Relaxed structures: Sr2Au4InSn3

In Sr2Au4InSn3, one In atom in 4 was replaced by Mg or Al. All runs used one cell of 40 atoms, in which the atoms and the lattice relaxed.

Sr2Au4InSn3 (P-4m2), relaxed in r2SCAN:
{"group": "P-4m2", "cell": {"a": 4.693, "c": 11.337}, "sites": [["Au", "1a", 0, 0, 0], ["Au", "1b", 0.5, 0.5, 0], ["Au", "2g", 0, 0.5, 0.6352], ["In", "1c", 0.5, 0.5, 0.5], ["Sn", "1d", 0, 0, 0.5], ["Sn", "2g", 0, 0.5, 0.8715], ["Sr", "2g", 0, 0.5, 0.2397]]}

Sr2Au4InSn3 (P-4m2), relaxed in PBEsol:
{"group": "P-4m2", "cell": {"a": 4.65, "c": 11.283}, "sites": [["Au", "1a", 0, 0, 0], ["Au", "1b", 0.5, 0.5, 0], ["Au", "2g", 0, 0.5, 0.6357], ["In", "1c", 0.5, 0.5, 0.5], ["Sn", "1d", 0, 0, 0.5], ["Sn", "2g", 0, 0.5, 0.8712], ["Sr", "2g", 0, 0.5, 0.2401]]}

Sr2Au4InSn3 (P-4m2), relaxed in HSE06:
{"group": "P-4m2", "cell": {"a": 4.679, "c": 11.438}, "sites": [["Au", "1a", 0, 0, 0], ["Au", "1b", 0.5, 0.5, 0], ["Au", "2g", 0, 0.5, 0.6366], ["In", "1c", 0.5, 0.5, 0.5], ["Sn", "1d", 0, 0, 0.5], ["Sn", "2g", 0, 0.5, 0.8712], ["Sr", "2g", 0, 0.5, 0.2404]]}

Sr2Au4InSn3 (P-4m2), relaxed in HSE12:
{"group": "P-4m2", "cell": {"a": 4.667, "c": 11.445}, "sites": [["Au", "1a", 0, 0, 0], ["Au", "1b", 0.5, 0.5, 0], ["Au", "2g", 0, 0.5, 0.6367], ["In", "1c", 0.5, 0.5, 0.5], ["Sn", "1d", 0, 0, 0.5], ["Sn", "2g", 0, 0.5, 0.871], ["Sr", "2g", 0, 0.5, 0.2405]]}

Mg substituting for In in Sr2Au4InSn3 (P-4m2), 1 in 4, relaxed in r2SCAN:
{"group": "I-4m2", "cell": {"a": 9.357, "c": 22.703}, "sites": [["Au", "2a", 0, 0, 0], ["Au", "2b", 0, 0, 0.5], ["Au", "4f", 0, 0.5, 0.5019], ["Au", "8g", 0.2483, 0.2483, 0.5], ["Au", "8i", 0, 0.2485, 0.6843], ["Au", "8i", 0, 0.2551, 0.1818], ["In", "2d", 0, 0.5, 0.75], ["In", "4e", 0, 0, 0.2477], ["Mg", "2c", 0, 0.5, 0.25], ["Sn", "8h", 0.2452, 0.2548, 0.25], ["Sn", "8i", 0, 0.2496, 0.5658], ["Sn", "8i", 0, 0.2517, 0.0637], ["Sr", "8i", 0, 0.249, 0.3805], ["Sr", "8i", 0, 0.2504, 0.8798]]}

Mg substituting for In in Sr2Au4InSn3 (P-4m2), 1 in 4, relaxed in PBEsol:
{"group": "I-4m2", "cell": {"a": 9.27, "c": 22.593}, "sites": [["Au", "2a", 0, 0, 0], ["Au", "2b", 0, 0, 0.5], ["Au", "4f", 0, 0.5, 0.5019], ["Au", "8g", 0.2483, 0.2483, 0.5], ["Au", "8i", 0, 0.2487, 0.684], ["Au", "8i", 0, 0.2544, 0.1815], ["In", "2d", 0, 0.5, 0.75], ["In", "4e", 0, 0, 0.2479], ["Mg", "2c", 0, 0.5, 0.25], ["Sn", "8h", 0.2456, 0.2544, 0.25], ["Sn", "8i", 0, 0.2495, 0.5659], ["Sn", "8i", 0, 0.2516, 0.0639], ["Sr", "8i", 0, 0.249, 0.3803], ["Sr", "8i", 0, 0.2504, 0.8796]]}

Mg substituting for In in Sr2Au4InSn3 (P-4m2), 1 in 4, relaxed in HSE06:
{"group": "I-4m2", "cell": {"a": 9.335, "c": 22.871}, "sites": [["Au", "2a", 0, 0, 0], ["Au", "2b", 0, 0, 0.5], ["Au", "4f", 0, 0.5, 0.5015], ["Au", "8g", 0.2488, 0.2488, 0.5], ["Au", "8i", 0, 0.2491, 0.6834], ["Au", "8i", 0, 0.2539, 0.1814], ["In", "2d", 0, 0.5, 0.75], ["In", "4e", 0, 0, 0.2484], ["Mg", "2c", 0, 0.5, 0.25], ["Sn", "8h", 0.2457, 0.2543, 0.25], ["Sn", "8i", 0, 0.2498, 0.5656], ["Sn", "8i", 0, 0.2517, 0.0641], ["Sr", "8i", 0, 0.2488, 0.3802], ["Sr", "8i", 0, 0.2504, 0.8794]]}

Mg substituting for In in Sr2Au4InSn3 (P-4m2), 1 in 4, relaxed in HSE12:
{"group": "I-4m2", "cell": {"a": 9.316, "c": 22.88}, "sites": [["Au", "2a", 0, 0, 0], ["Au", "2b", 0, 0, 0.5], ["Au", "4f", 0, 0.5, 0.5014], ["Au", "8g", 0.2489, 0.2489, 0.5], ["Au", "8i", 0, 0.2492, 0.6833], ["Au", "8i", 0, 0.2534, 0.1814], ["In", "2d", 0, 0.5, 0.75], ["In", "4e", 0, 0, 0.2487], ["Mg", "2c", 0, 0.5, 0.25], ["Sn", "8h", 0.2458, 0.2542, 0.25], ["Sn", "8i", 0, 0.2499, 0.5656], ["Sn", "8i", 0, 0.2518, 0.0643], ["Sr", "8i", 0, 0.2487, 0.3802], ["Sr", "8i", 0, 0.2504, 0.8793]]}

Al substituting for In in Sr2Au4InSn3 (P-4m2), 1 in 4, relaxed in r2SCAN:
{"group": "I-4m2", "cell": {"a": 9.363, "c": 22.571}, "sites": [["Al", "2c", 0, 0.5, 0.25], ["Au", "2a", 0, 0, 0], ["Au", "2b", 0, 0, 0.5], ["Au", "4f", 0, 0.5, 0.5], ["Au", "8g", 0.2493, 0.2493, 0], ["Au", "8i", 0, 0.2469, 0.6832], ["Au", "8i", 0, 0.2683, 0.1849], ["In", "2d", 0, 0.5, 0.75], ["In", "4e", 0, 0, 0.2454], ["Sn", "8h", 0.2488, 0.2512, 0.25], ["Sn", "8i", 0, 0.2497, 0.5646], ["Sn", "8i", 0, 0.25, 0.0655], ["Sr", "8i", 0, 0.2503, 0.3792], ["Sr", "8i", 0, 0.251, 0.8802]]}

Al substituting for In in Sr2Au4InSn3 (P-4m2), 1 in 4, relaxed in PBEsol:
{"group": "I-4m2", "cell": {"a": 9.278, "c": 22.464}, "sites": [["Al", "2c", 0, 0.5, 0.25], ["Au", "2a", 0, 0, 0], ["Au", "2b", 0, 0, 0.5], ["Au", "4f", 0, 0.5, 0.5], ["Au", "8g", 0.2493, 0.2493, 0], ["Au", "8i", 0, 0.2467, 0.683], ["Au", "8i", 0, 0.2681, 0.1844], ["In", "2d", 0, 0.5, 0.75], ["In", "4e", 0, 0, 0.2452], ["Sn", "8h", 0.2489, 0.2511, 0.25], ["Sn", "8i", 0, 0.2498, 0.5648], ["Sn", "8i", 0, 0.25, 0.0656], ["Sr", "8i", 0, 0.25, 0.379], ["Sr", "8i", 0, 0.251, 0.88]]}

Al substituting for In in Sr2Au4InSn3 (P-4m2), 1 in 4, relaxed in HSE06:
{"group": "I-4m2", "cell": {"a": 9.334, "c": 22.769}, "sites": [["Al", "2c", 0, 0.5, 0.25], ["Au", "2a", 0, 0, 0], ["Au", "2b", 0, 0, 0.5], ["Au", "4f", 0, 0.5, 0.5001], ["Au", "8g", 0.2494, 0.2494, 0], ["Au", "8i", 0, 0.2472, 0.6826], ["Au", "8i", 0, 0.2678, 0.1842], ["In", "2d", 0, 0.5, 0.75], ["In", "4e", 0, 0, 0.2457], ["Sn", "8h", 0.2487, 0.2513, 0.25], ["Sn", "8i", 0, 0.2498, 0.5647], ["Sn", "8i", 0, 0.25, 0.0656], ["Sr", "8i", 0, 0.2503, 0.3789], ["Sr", "8i", 0, 0.2507, 0.8798]]}

Al substituting for In in Sr2Au4InSn3 (P-4m2), 1 in 4, relaxed in HSE12:
{"group": "I-4m2", "cell": {"a": 9.307, "c": 22.795}, "sites": [["Al", "2c", 0, 0.5, 0.25], ["Au", "2a", 0, 0, 0], ["Au", "2b", 0, 0, 0.5], ["Au", "4f", 0, 0.5, 0.5001], ["Au", "8g", 0.2494, 0.2494, 0], ["Au", "8i", 0, 0.2474, 0.6826], ["Au", "8i", 0, 0.2671, 0.184], ["In", "2d", 0, 0.5, 0.75], ["In", "4e", 0, 0, 0.2459], ["Sn", "8h", 0.2485, 0.2515, 0.25], ["Sn", "8i", 0, 0.2498, 0.5649], ["Sn", "8i", 0, 0.2501, 0.0656], ["Sr", "8i", 0, 0.2503, 0.3789], ["Sr", "8i", 0, 0.2505, 0.8797]]}
